Relaxed structures: Zr3NbC4

Biaxial strain was applied to Zr3NbC4 in the (0001) plane. Positive strain is tensile. Indices refer to the conventional cell of the ordered crystal (R-3m). On the cubic axes of the simpler crystal in which Zr and Nb aren't told apart, (0001) is of the type {111}. The atoms and the rest of the lattice relaxed, so that the only stress is the imposed one.

Zr3NbC4 (R-3m), -0.5% biaxial strain in the (0001) plane, relaxed in PBE (VASP):
{"group": "R-3m", "cell": {"a": 3.27, "c": 32.335}, "sites": [["C", "6c", 0, 0, 0.1241], ["C", "6c", 0, 0, 0.3722], ["Nb", "3a", 0, 0, 0], ["Zr", "3b", 0, 0, 0.5], ["Zr", "6c", 0, 0, 0.2513]]}

Zr3NbC4 (R-3m), +0.5% biaxial strain in the (0001) plane, relaxed in PBE (VASP):
{"group": "R-3m", "cell": {"a": 3.303, "c": 32.15}, "sites": [["C", "6c", 0, 0, 0.1241], ["C", "6c", 0, 0, 0.3722], ["Nb", "3a", 0, 0, 0], ["Zr", "3b", 0, 0, 0.5], ["Zr", "6c", 0, 0, 0.2513]]}

Zr3NbC4 (R-3m), +1% biaxial strain in the (0001) plane, relaxed in PBE (VASP):
{"group": "R-3m", "cell": {"a": 3.319, "c": 32.057}, "sites": [["C", "6c", 0, 0, 0.1241], ["C", "6c", 0, 0, 0.3722], ["Nb", "3a", 0, 0, 0], ["Zr", "3b", 0, 0, 0.5], ["Zr", "6c", 0, 0, 0.2513]]}

Zr3NbC4 (R-3m), +1% biaxial strain in the (0001) plane, other dimensions held, relaxed in PBE (VASP):
{"group": "R-3m", "cell": {"a": 3.319, "c": 32.242}, "sites": [["C", "6c", 0, 0, 0.1241], ["C", "6c", 0, 0, 0.3722], ["Nb", "3a", 0, 0, 0], ["Zr", "3b", 0, 0, 0.5], ["Zr", "6c", 0, 0, 0.2513]]}
